Relaxed structures: Cu2ZnSnS4

The crystal structure of Cu2ZnSnS4 was changed from I-4 to Pmn21 or I-42m. The composition was held, and the atoms and the lattice relaxed within each structure's symmetry.

Cu2ZnSnS4 (Pmn21), relaxed in PBEsol (GPAW):
{"group": "Pmn2_1", "cell": {"a": 7.569, "b": 6.573, "c": 6.268}, "sites": [["Cu", "4b", 0.2495, 0.6687, 0.9966], ["S", "2a", 0, 0.1854, 0.6298], ["S", "2a", 0, 0.8281, 0.1109], ["S", "4b", 0.2419, 0.3462, 0.1345], ["Sn", "2a", 0, 0.8365, 0.5008], ["Zn", "2a", 0, 0.1656, 0.0013]]}
